Relaxed structures from a DFT study of interstitial F in GeSe2 (I-42d)

They can include metastable forms and reference structures, such as a clean host or a free molecule. Learned potentials proposed many of the starting structures, and made any amorphous part.

A periodic cell (FGe16Se32, net moment 1 μB), relaxed in DD-RSH-CAM:
49
Lattice="-11.5864 0 0 0 -11.5864 0 -5.7932 -5.7932 9.6418" pbc="T T T"
Ge -5.792 -11.59 0.042
Ge -11.504 -11.54 0.054
Se -10.237 -4.341 1.048
Se -7.241 -7.293 1.132
Se -4.367 -10.135 1.23
Se -1.425 -7.286 1.15
Se -4.458 -4.373 1.163
Se -10.081 -10.124 1.278
Se -7.241 -1.425 1.268
Se -1.459 -1.21 1.298
F -1.69 -4.184 1.368
Ge -12.006 -3.186 2.028
Ge -5.788 -8.652 2.398
Ge -11.552 -8.65 2.392
Ge -5.846 -2.948 2.404
Se -4.292 -13.143 3.547
Se -7.231 -10.057 3.624
Se -13.016 -10.046 3.614
Se -10.135 -7.206 3.608
Se -4.333 -7.203 3.562
Se -7.282 -4.377 3.601
Se -10.422 -13.346 3.672
Se -12.521 -4.033 4.202
Ge -8.71 -8.654 4.812
Ge -2.891 -8.619 4.786
Ge -8.759 -2.99 4.808
Ge -14.476 -14.429 4.923
Se -7.335 -13.072 5.901
Se -10.159 -10.148 5.92
Se -4.356 -10.018 5.99
Se -13.058 -7.179 6.011
Se -4.309 -4.35 6.035
Se -13.129 -12.883 6.064
Se -7.242 -7.303 6.074
Se -10.04 -4.436 6.169
Ge -8.743 -11.61 7.104
Ge -14.572 -11.473 7.248
Ge -8.608 -5.861 7.343
Ge -14.478 -5.785 7.266
Se -7.149 -10.231 8.117
Se -15.933 -13.019 8.376
Se -10.16 -12.992 8.387
Se -13.026 -15.956 8.465
Se -7.177 -15.955 8.466
Se -13.085 -10.102 8.459
Se -15.913 -7.214 8.475
Se -10.118 -7.238 8.527
Ge -5.856 -11.627 9.524
Ge -11.652 -11.592 9.584

A periodic cell (FGe16Se32, charge -1), relaxed in HSE06:
49
Lattice="-11.5864 0 0 0 -11.5864 0 -5.7932 -5.7932 9.6418" pbc="T T T"
Ge -5.806 -11.546 0.067
Ge -5.755 -5.747 0.076
Se -1.42 -7.232 1.089
Se -10.185 -10.158 1.155
Se -4.35 -10.106 1.227
Se -10.15 -4.399 1.177
Se -1.429 -1.493 1.173
Se -7.198 -7.221 1.256
Se -7.209 -1.437 1.28
Se -4.413 -4.422 1.522
Ge -11.598 -8.668 2.321
Ge -5.743 -8.629 2.44
Ge -11.584 -2.958 2.367
Ge -5.828 -2.877 2.556
Se -13.046 -10.09 3.525
Se -10.133 -7.23 3.468
Se -10.198 -13.091 3.584
Se -7.162 -10.062 3.631
Se -13.061 -4.336 3.601
Se -4.353 -13.024 3.717
Se -4.275 -7.228 3.66
Se -7.308 -4.271 3.73
Ge -8.754 -8.688 4.715
Ge -14.447 -14.464 4.844
Ge -14.423 -8.686 4.827
Ge -8.741 -14.406 4.926
Se -10.161 -10.34 5.522
Se -12.986 -13.045 6.043
Se -4.231 -10.156 6.027
Se -10.188 -4.351 6.034
Se -4.273 -4.354 6.037
Se -12.999 -7.271 6.076
Se -7.393 -7.301 6.062
Se -7.443 -12.959 6.176
Ge -14.453 -5.815 7.245
Ge -8.762 -5.77 7.246
Ge -14.404 -11.6 7.268
Ge -8.922 -11.266 7.368
Se -6.966 -10.145 8.229
F -9.84 -9.986 8.33
Se -7.212 -15.966 8.372
Se -15.818 -13.078 8.436
Se -15.928 -7.247 8.411
Se -13.069 -15.949 8.488
Se -10.119 -12.958 8.505
Se -13.023 -10.144 8.494
Se -10.16 -7.174 8.517
Ge -5.738 -11.626 9.532
Ge -5.814 -5.83 9.605

A periodic cell (FGe16Se32, charge +1), relaxed in r2SCAN+rVV10:
49
Lattice="-11.5864 0 0 0 -11.5864 0 -5.7932 -5.7932 9.6418" pbc="T T T"
Ge -5.934 -11.557 0.003
F -10.985 -10.486 0.547
Se -7.302 -7.206 1.093
Se -4.416 -4.302 1.129
Se -1.068 -7.521 1.209
Se -10.112 -4.346 1.157
Se -1.552 -1.511 1.177
Se -7.338 -1.443 1.222
Se -4.458 -10.182 1.268
Se -9.194 -10.095 2.036
Ge -5.785 -8.537 2.314
Ge -11.641 -2.976 2.335
Ge -5.862 -2.902 2.38
Ge -11.132 -8.638 2.651
Se -10.248 -13.082 3.547
Se -4.288 -7.209 3.545
Se -13.122 -4.421 3.497
Se -4.377 -13.08 3.572
Se -12.81 -10.093 3.582
Se -7.45 -9.88 3.639
Se -7.293 -4.346 3.603
Se -10.151 -6.983 3.979
Ge -14.384 -8.692 4.699
Ge -2.928 -2.955 4.745
Ge -8.749 -2.875 4.763
Ge -8.816 -8.489 5.155
Se -4.297 -10.15 5.82
Se -13.037 -13.09 5.901
Se -7.285 -13.006 5.93
Se -13.073 -7.222 6.019
Se -4.405 -4.356 5.972
Se -10.248 -4.235 6.002
Se -10.161 -10.146 6.144
Se -7.272 -7.175 6.275
Ge -14.485 -11.63 7.072
Ge -14.556 -5.789 7.182
Ge -8.866 -5.682 7.243
Ge -8.676 -11.633 7.264
Se -15.917 -13.059 8.293
Se -13.079 -10.163 8.301
Se -13.139 -15.916 8.398
Se -7.374 -15.897 8.393
Se -15.924 -7.299 8.409
Se -10.154 -13.045 8.452
Se -7.237 -10.232 8.509
Se -10.236 -7.175 8.46
Ge -6.062 -6.014 9.344
Ge -17.281 -11.654 9.611
Ge -11.628 -11.549 9.564

A periodic cell (FGe16Se32, charge -1), relaxed in DD-RSH-CAM:
49
Lattice="-11.5864 0 0 0 -11.5864 0 -5.7932 -5.7932 9.6418" pbc="T T T"
Ge -5.799 -11.555 0.067
Ge -5.754 -5.746 0.077
Se -1.423 -7.242 1.085
Se -10.181 -10.158 1.153
Se -4.35 -10.103 1.217
Se -10.153 -4.403 1.178
Se -1.427 -1.496 1.171
Se -7.196 -7.216 1.257
Se -7.206 -1.435 1.279
Se -4.414 -4.414 1.512
Ge -11.595 -8.668 2.316
Ge -5.743 -8.631 2.433
Ge -11.58 -2.955 2.365
Ge -5.827 -2.877 2.553
Se -13.04 -10.082 3.527
Se -10.131 -7.239 3.473
Se -10.201 -13.093 3.59
Se -7.164 -10.056 3.627
Se -13.058 -4.325 3.601
Se -4.355 -13.033 3.723
Se -4.276 -7.239 3.659
Se -7.312 -4.257 3.732
Ge -8.753 -8.691 4.72
Ge -14.446 -14.465 4.849
Ge -14.423 -8.688 4.83
Ge -8.742 -14.401 4.935
Se -10.164 -10.338 5.528
Se -12.986 -13.042 6.04
Se -4.231 -10.16 6.026
Se -10.187 -4.354 6.033
Se -4.273 -4.354 6.038
Se -13 -7.267 6.07
Se -7.389 -7.301 6.056
Se -7.451 -12.947 6.184
Ge -14.453 -5.816 7.24
Ge -8.761 -5.776 7.24
Ge -14.402 -11.598 7.264
Ge -8.928 -11.252 7.377
Se -6.968 -10.141 8.236
F -9.837 -10.006 8.328
Se -7.219 -15.978 8.377
Se -15.82 -13.065 8.436
Se -15.93 -7.238 8.409
Se -13.068 -15.964 8.493
Se -10.12 -12.951 8.505
Se -13.02 -10.149 8.492
Se -10.158 -7.179 8.511
Ge -5.745 -11.626 9.536
Ge -5.813 -5.83 9.611

A periodic cell (FGe16Se32, atomic moments summing to 0.7 μB), relaxed in r2SCAN+rVV10:
49
Lattice="-11.5864 0 0 0 -11.5864 0 -5.7932 -5.7932 9.6418" pbc="T T T"
Ge -5.852 -5.782 0.011
Ge -5.881 -0.096 0.026
Se -1.274 -1.311 0.97
Se -10.094 -4.358 1.134
Se -9.942 -10.079 1.154
Se -7.281 -7.26 1.205
Se -1.331 -7.269 1.175
Se -4.417 -4.343 1.224
Se -4.425 -10.252 1.294
Se -7.282 -1.41 1.401
Ge -11.565 -2.868 2.262
Ge -11.492 -8.755 2.361
Ge -5.852 -8.668 2.452
Ge -5.808 -2.905 2.492
Se -13.059 -4.306 3.383
Se -13.012 -10.169 3.505
Se -10.147 -13.059 3.556
Se -4.316 -13.046 3.635
Se -10.1 -7.285 3.604
Se -4.327 -7.239 3.553
Se -7.237 -4.358 3.684
Se -7.205 -10.079 3.795
Ge -2.839 -8.69 4.708
Ge -14.397 -2.907 4.744
Ge -8.796 -2.962 4.816
Ge -8.67 -8.62 4.944
Se -12.93 -7.227 5.805
Se -10.34 -4.438 5.798
Se -4.252 -10.144 5.938
Se -4.218 -4.369 5.946
Se -12.96 -13.07 5.986
Se -10.124 -10.161 6.039
Se -7.343 -13.195 6.111
Se -7.366 -7.113 6.251
Ge -14.432 -11.62 7.149
Ge -14.339 -5.835 7.109
Ge -8.719 -11.634 7.259
Ge -9.008 -5.713 7.313
F -5.88 -5.1 8.108
Se -15.929 -13.051 8.308
Se -12.985 -15.966 8.407
Se -13.048 -10.156 8.393
Se -7.229 -10.182 8.401
Se -15.515 -7.43 8.407
Se -10.36 -7.347 8.383
Se -10.179 -13.025 8.504
Se -8.242 -15.802 8.929
Ge -17.317 -11.604 9.565
Ge -16.887 -5.938 9.576

A periodic cell (FGe16Se32, atomic moments summing to 0.7 μB), relaxed in r2SCAN+rVV10:
49
Lattice="-11.5864 0 0 0 -11.5864 0 -5.7932 -5.7932 9.6418" pbc="T T T"
Ge -5.741 -11.561 0.038
Ge -0.078 -11.271 0.086
F -0.702 -2.81 0.876
Se -4.326 -4.346 1.077
Se -10.03 -9.918 1.155
Se -1.415 -7.295 1.17
Se -7.218 -7.226 1.161
Se -9.954 -4.764 1.179
Se -7.201 -1.461 1.176
Se -4.35 -10.099 1.28
Se -1.578 -12.036 1.701
Ge -11.449 -3.393 2.342
Ge -5.778 -2.964 2.335
Ge -11.488 -8.6 2.434
Ge -5.802 -8.631 2.421
Se -10.276 -13.216 3.374
Se -7.232 -4.395 3.546
Se -4.316 -13.16 3.586
Se -7.252 -10.057 3.63
Se -4.326 -7.199 3.615
Se -13.092 -4.55 3.568
Se -12.923 -10.058 3.699
Se -10.182 -7.196 3.813
Ge -8.721 -2.92 4.672
Ge -14.414 -2.995 4.773
Ge -8.686 -8.669 4.904
Ge -14.503 -8.628 4.859
Se -7.283 -13.01 5.789
Se -13.001 -13.057 5.911
Se -10.132 -10.17 6.034
Se -4.348 -10.149 5.963
Se -4.3 -4.383 6.017
Se -10.116 -4.329 5.978
Se -7.225 -7.248 6.098
Se -13.093 -7.274 6.204
Ge -8.681 -11.669 7.147
Ge -14.482 -11.641 7.112
Ge -8.622 -5.686 7.228
Ge -14.55 -5.811 7.358
Se -7.147 -15.731 8.215
Se -15.945 -13.137 8.21
Se -7.213 -10.266 8.349
Se -13.026 -10.229 8.34
Se -10.1 -13.105 8.396
Se -13.008 -15.949 8.46
Se -9.975 -7.139 8.523
Se -16.062 -7.118 8.657
Ge -5.752 -11.733 9.517
Ge -11.552 -11.632 9.558
